Relaxed structures: B5P2AsSb2

Films of B5P2AsSb2 with (100) faces were cut to different thicknesses. Each has the bulk's composition, and bare surfaces. Indices refer to the conventional cell of the ordered crystal (C2). The in-plane lattice was held at the bulk's, and all atoms relaxed.

B5P2AsSb2 (C2), relaxed in SG4 (VASP):
{"group": "C2", "cell": {"a": 10.786, "b": 4.835, "c": 7.624, "beta": 134.91}, "sites": [["As", "2b", 0, 0.9462, 0.5], ["B", "2a", 0, 0.2614, 0], ["B", "4c", 0.0752, 0.6868, 0.7751], ["B", "4c", 0.1964, 0.1828, 0.5736], ["P", "4c", 0.1066, 0.4506, 0.3081], ["Sb", "4c", 0.1982, 0.9509, 0.1046]]}

The (100) surface of B5P2AsSb2 (C2), 3.8 Å film, relaxed in r2SCAN (our DFT code):
10
Lattice="4.8663 0 0 0 7.6771 0 0 0 16.0378" pbc="T T F"
Sb 2.874 3.411 6.207
B 3.796 1.78 7.433
P 0.327 5.322 7.484
B 1.106 6.999 7.634
B 1.465 3.834 8.019
As 3.011 7.672 8.019
B 1.106 0.669 8.404
P 0.327 2.345 8.554
B 3.796 5.888 8.604
Sb 2.874 4.256 9.831

The (100) surface of B5P2AsSb2 (C2), 3.8 Å film, relaxed in PBEsol (our DFT code):
10
Lattice="4.8447 0 0 0 7.6414 0 0 0 16.0378" pbc="T T F"
Sb 2.905 3.418 6.22
B 3.794 1.761 7.439
P 0.309 5.266 7.441
B 1.061 6.963 7.624
B 1.476 3.816 8.019
As 2.977 7.637 8.019
B 1.061 0.668 8.414
P 0.309 2.366 8.597
B 3.794 5.87 8.599
Sb 2.905 4.214 9.818

The (100) surface of B5P2AsSb2 (C2), 3.8 Å film, relaxed in SG4 (VASP):
10
Lattice="4.8348 0 0 0 7.6243 0 0 0 16.0378" pbc="T T F"
Sb 2.927 3.421 6.219
B 3.802 1.748 7.441
P 0.301 5.236 7.418
B 1.026 6.945 7.626
B 1.485 3.807 8.019
As 2.95 7.62 8.019
B 1.026 0.67 8.412
P 0.301 2.379 8.62
B 3.802 5.867 8.597
Sb 2.927 4.194 9.819

The (100) surface of B5P2AsSb2 (C2), 7.7 Å film, relaxed in r2SCAN (our DFT code):
20
Lattice="4.8663 0 0 0 7.6771 0 0 0 19.8654" pbc="T T F"
Sb 3.114 3.202 6.245
B 0.6 7.385 7.118
P 0.074 5.334 7.209
B 4.34 1.127 7.35
B 1.375 3.805 7.855
As 2.614 0.043 8.011
B 3.837 6.126 8.633
P 0.401 2.246 8.749
B 1.661 0.976 9.627
Sb 2.667 4.482 9.557
B 4.094 2.848 10.238
Sb 0.234 7.019 10.308
P 2.834 1.578 11.117
B 1.404 5.375 11.232
As 0.181 3.781 11.855
B 3.808 0.019 12.011
B 1.907 2.697 12.516
B 3.033 4.116 12.748
P 2.507 6.167 12.657
Sb 0.681 0.622 13.62

The (100) surface of B5P2AsSb2 (C2), 7.7 Å film, relaxed in PBEsol (our DFT code):
20
Lattice="4.8447 0 0 0 7.6414 0 0 0 19.8654" pbc="T T F"
Sb 3.117 3.171 6.286
P 0.076 5.281 7.213
B 0.57 7.322 7.164
B 4.317 1.106 7.368
B 1.366 3.783 7.859
As 2.59 0.033 8.023
B 3.831 6.098 8.63
P 0.402 2.23 8.751
B 1.661 0.976 9.635
Sb 2.661 4.452 9.561
B 4.083 2.83 10.231
Sb 0.238 6.996 10.305
P 2.825 1.576 11.114
B 1.409 5.349 11.235
As 0.167 3.773 11.842
B 3.788 0.023 12.007
B 1.895 2.7 12.497
B 2.992 4.126 12.702
P 2.498 6.166 12.653
Sb 0.695 0.635 13.58

The (100) surface of B5P2AsSb2 (C2), 7.7 Å film, relaxed in SG4 (VASP):
20
Lattice="4.8348 0 0 0 7.6243 0 0 0 19.8654" pbc="T T F"
Sb 3.122 3.145 6.293
P 0.072 5.234 7.195
B 0.532 7.263 7.203
B 4.299 1.096 7.381
B 1.362 3.763 7.857
As 2.57 0.023 8.035
B 3.853 6.094 8.614
P 0.405 2.214 8.756
B 1.665 0.977 9.644
Sb 2.668 4.441 9.55
B 4.083 2.821 10.221
Sb 0.25 6.981 10.315
P 2.822 1.584 11.11
B 1.436 5.328 11.251
As 0.153 3.775 11.83
B 3.779 0.035 12.008
B 1.881 2.702 12.485
B 2.949 4.159 12.662
P 2.49 6.188 12.67
Sb 0.705 0.653 13.572

The (100) surface of B5P2AsSb2 (C2), 11.5 Å film, relaxed in r2SCAN (our DFT code):
30
Lattice="4.8663 0 0 0 7.6771 0 0 0 23.6929" pbc="T T F"
Sb 3.083 3.166 6.221
B 0.57 7.365 7.094
P 0.071 5.323 7.153
B 4.297 1.143 7.335
B 1.362 3.798 7.857
As 2.591 0.033 7.981
B 3.866 6.127 8.59
P 0.346 2.249 8.769
Sb 2.687 4.509 9.528
B 1.614 0.964 9.573
B 4.029 2.893 10.298
Sb 0.255 6.966 10.309
P 2.731 1.545 11.064
B 1.545 5.348 11.236
As 0.297 3.829 11.846
B 3.654 7.667 11.846
B 1.545 2.31 12.456
P 2.731 6.113 12.629
Sb 0.255 0.691 13.384
B 4.029 4.765 13.395
B 1.614 6.694 14.12
Sb 2.687 3.149 14.164
P 0.346 5.409 14.924
B 3.866 1.531 15.103
As 2.591 7.624 15.712
B 1.362 3.86 15.836
B 4.297 6.515 16.358
P 0.071 2.335 16.54
B 0.57 0.293 16.599
Sb 3.083 4.492 17.472

The (100) surface of B5P2AsSb2 (C2), 11.5 Å film, relaxed in PBEsol (our DFT code):
30
Lattice="4.8447 0 0 0 7.6414 0 0 0 23.6929" pbc="T T F"
Sb 3.085 3.134 6.264
P 0.07 5.256 7.157
B 0.524 7.286 7.156
B 4.268 1.119 7.364
B 1.355 3.769 7.871
As 2.558 0.019 8
B 3.868 6.108 8.588
P 0.344 2.231 8.784
Sb 2.683 4.484 9.534
B 1.611 0.96 9.589
B 4.021 2.875 10.307
Sb 0.261 6.938 10.318
P 2.724 1.54 11.069
B 1.546 5.324 11.237
As 0.3 3.811 11.846
B 3.636 7.632 11.846
B 1.546 2.298 12.455
P 2.724 6.082 12.624
Sb 0.261 0.684 13.375
B 4.021 4.747 13.386
B 1.611 6.662 14.104
Sb 2.683 3.138 14.159
P 0.344 5.391 14.909
B 3.868 1.514 15.105
As 2.558 7.603 15.692
B 1.355 3.853 15.822
B 4.268 6.503 16.329
B 0.524 0.336 16.537
P 0.07 2.366 16.536
Sb 3.085 4.488 17.429

The (100) surface of B5P2AsSb2 (C2), 11.5 Å film, relaxed in SG4 (VASP):
30
Lattice="4.8348 0 0 0 7.6243 0 0 0 23.6929" pbc="T T F"
Sb 3.09 3.099 6.274
P 0.064 5.184 7.135
B 0.452 7.201 7.227
B 4.236 1.102 7.388
B 1.352 3.74 7.877
As 2.521 7.623 8.016
B 3.9 6.114 8.565
P 0.344 2.21 8.797
Sb 2.697 4.477 9.525
B 1.612 0.958 9.605
B 4.027 2.862 10.312
Sb 0.27 6.923 10.33
P 2.725 1.54 11.069
B 1.563 5.313 11.238
As 0.315 3.803 11.846
B 3.62 7.615 11.846
B 1.563 2.292 12.455
P 2.725 6.065 12.624
Sb 0.27 0.682 13.363
B 4.027 4.743 13.381
B 1.612 6.648 14.088
Sb 2.697 3.128 14.167
P 0.344 5.395 14.896
B 3.9 1.491 15.128
As 2.521 7.607 15.677
B 1.352 3.865 15.816
B 4.236 6.503 16.305
B 0.452 0.404 16.466
P 0.064 2.421 16.558
Sb 3.09 4.506 17.418

The (100) surface of B5P2AsSb2 (C2), 15.3 Å film, relaxed in r2SCAN (our DFT code):
40
Lattice="4.8663 0 0 0 7.6771 0 0 0 27.5205" pbc="T T F"
Sb 3.078 3.172 6.216
P 0.061 5.318 7.148
B 0.558 7.359 7.084
B 4.288 1.14 7.324
B 1.357 3.799 7.856
As 2.578 0.029 7.97
B 3.854 6.126 8.582
P 0.341 2.246 8.754
Sb 2.679 4.513 9.532
B 1.604 0.96 9.563
B 4.03 2.887 10.28
Sb 0.231 6.966 10.304
P 2.732 1.544 11.044
B 1.522 5.36 11.237
As 0.293 3.822 11.827
B 3.639 7.668 11.856
B 1.565 2.304 12.43
P 2.686 6.122 12.652
B 3.99 4.757 13.342
Sb 0.278 0.711 13.36
Sb 2.711 3.103 14.161
B 1.557 6.735 14.178
P 0.253 5.369 14.869
B 3.998 1.51 15.09
B 1.206 3.823 15.664
As 2.726 7.67 15.694
B 3.955 6.131 16.283
P 0.299 2.271 16.476
B 1.597 0.927 17.241
Sb 2.664 4.526 17.217
B 4.037 2.855 17.957
Sb 0.246 6.978 17.988
P 2.774 1.568 18.766
B 1.421 5.365 18.939
As 0.145 3.785 19.551
B 3.79 0.015 19.664
B 1.854 2.674 20.196
B 2.991 4.132 20.437
P 2.494 6.173 20.372
Sb 0.644 0.642 21.304

The (100) surface of B5P2AsSb2 (C2), 15.3 Å film, relaxed in PBEsol (our DFT code):
40
Lattice="4.8447 0 0 0 7.6414 0 0 0 27.5205" pbc="T T F"
Sb 3.077 3.139 6.268
P 0.058 5.25 7.16
B 0.507 7.28 7.156
B 4.257 1.115 7.363
B 1.349 3.771 7.879
As 2.542 0.015 7.999
B 3.855 6.108 8.587
P 0.337 2.228 8.778
Sb 2.675 4.49 9.548
B 1.598 0.955 9.59
B 4.02 2.87 10.295
Sb 0.233 6.938 10.321
P 2.726 1.54 11.058
B 1.522 5.339 11.249
As 0.295 3.803 11.832
B 3.621 7.632 11.867
B 1.564 2.296 12.437
P 2.678 6.093 12.66
B 3.981 4.739 13.337
Sb 0.285 0.704 13.36
Sb 2.708 3.092 14.161
B 1.559 6.699 14.183
P 0.255 5.345 14.86
B 3.986 1.501 15.084
B 1.198 3.806 15.654
As 2.718 7.635 15.689
B 3.945 6.099 16.272
P 0.303 2.257 16.462
B 1.598 0.927 17.225
Sb 2.656 4.5 17.199
B 4.021 2.841 17.931
Sb 0.252 6.948 17.973
P 2.759 1.569 18.743
B 1.433 5.33 18.933
As 0.119 3.782 19.521
B 3.771 0.025 19.641
B 1.834 2.682 20.157
B 2.93 4.158 20.364
P 2.481 6.188 20.36
Sb 0.655 0.658 21.253

The (100) surface of B5P2AsSb2 (C2), 15.3 Å film, relaxed in SG4 (VASP):
40
Lattice="4.8348 0 0 0 7.6243 0 0 0 27.5205" pbc="T T F"
Sb 3.078 3.101 6.284
P 0.049 5.172 7.137
B 0.424 7.188 7.239
B 4.218 1.098 7.393
B 1.342 3.741 7.89
As 2.498 7.617 8.02
B 3.89 6.117 8.562
P 0.334 2.205 8.796
Sb 2.686 4.486 9.54
B 1.596 0.951 9.613
B 4.022 2.859 10.301
Sb 0.239 6.922 10.339
P 2.726 1.54 11.065
B 1.539 5.33 11.256
As 0.306 3.794 11.83
B 3.607 7.616 11.874
B 1.573 2.292 12.437
P 2.681 6.08 12.666
B 3.989 4.738 13.331
Sb 0.298 0.697 13.359
Sb 2.715 3.091 14.161
B 1.571 6.674 14.189
P 0.264 5.333 14.854
B 3.99 1.496 15.084
B 1.19 3.797 15.647
As 2.724 7.619 15.691
B 3.956 6.082 16.265
P 0.309 2.248 16.456
B 1.604 0.929 17.22
Sb 2.656 4.491 17.182
B 4.013 2.837 17.907
Sb 0.269 6.926 17.98
P 2.752 1.583 18.725
B 1.473 5.295 18.958
As 0.08 3.796 19.5
B 3.76 0.047 19.63
B 1.801 2.69 20.127
B 2.841 4.224 20.282
P 2.466 6.241 20.383
Sb 0.661 0.687 21.236
